Orthorhombic Ta3MoSi2 from first principles

This crystal was modelled from Ti3MoSi2 (Cmmm; itself made from TiSi by substitution) by replacing Ti by Ta.

How was it computed?
The geometry is from r2SCAN (our DFT code, 500 eV cutoff) under symmetry constraints. Values from the hybrid HSE06 (our DFT code), PBEsol (our DFT code) and the machine-learned potential PET-OMAD-S follow a separate relaxation.

Computing times, on virtual CPUs of a shared AMD EPYC server
Method | k-points | One run
r2SCAN (our DFT code) | 10×10×11 | 73 s on 1 CPU
r2SCAN (VASP) | 10×10×11 | not given
PBEsol (our DFT code) | 10×10×11 | 61 s on 1 CPU
mBEEF (VASP) | 10×10×11 | not given
r2SCAN+SOC (our DFT code) | 10×10×11 | 5.8 min on 6 CPUs
HSE06 (our DFT code) | 8×8×9 | 40 s on 6 CPUs
PET-OMAD-S | n/a | under 1 s on 1 CPU
One run is the wall time to compute the 6-atom cell from scratch, at fixed geometry with those k-points, plus any analysis of its bands, orbitals and charges, which differs between methods.

HSE06 tends to make a metal's bands too wide and its moments too large, so a GGA is often nearer to measurement. The density of states is a broadened average over interpolated bands, and can be 20% or more from the value at the Fermi level itself.

What does the calculation predict?
Formation energy (eV/atom): r2SCAN gives −0.241, HSE06 gives −0.293, PBEsol gives −0.271, PET-OMAD-S gives −0.274
Volume per atom (Å³): r2SCAN gives 15.81, HSE06 gives 15.78, PBEsol gives 15.58, PET-OMAD-S gives 15.61
Bulk modulus (GPa): PBEsol gives 216, PET-OMAD-S gives 207
Density of states at E_F (states/eV per atom): r2SCAN gives 0.56, HSE06 gives 0.47, PBEsol gives 0.62
Shear modulus (GPa): PBEsol gives 64, PET-OMAD-S gives 51
Debye temperature from elasticity (K): PBEsol gives 306, PET-OMAD-S gives 275
Highest phonon at Γ (cm⁻¹): r2SCAN gives 356, HSE06 gives 361, PBEsol gives 352, PET-OMAD-S gives 351

It has no band gap in r2SCAN, and the states at the Fermi level are mainly Ta d. It has none in HSE06 either.

What is known of its stability?
At 0 K, r2SCAN finds no imaginary vibration at the zone centre, though PET-OMAD-S finds it unstable, with imaginary vibration in a supercell of 48 atoms (down to 85i cm⁻¹).

Where are the atoms?
Orthorhombic, Cmmm (No. 65), with a = 4.334 Å, b = 12.259 Å, c = 3.572 Å
Si 4j (0, 0.3412, 1/2)
Ta 2b (0, 1/2, 0), 4i (0, 0.1784, 0)
Mo 2d (0, 0, 1/2)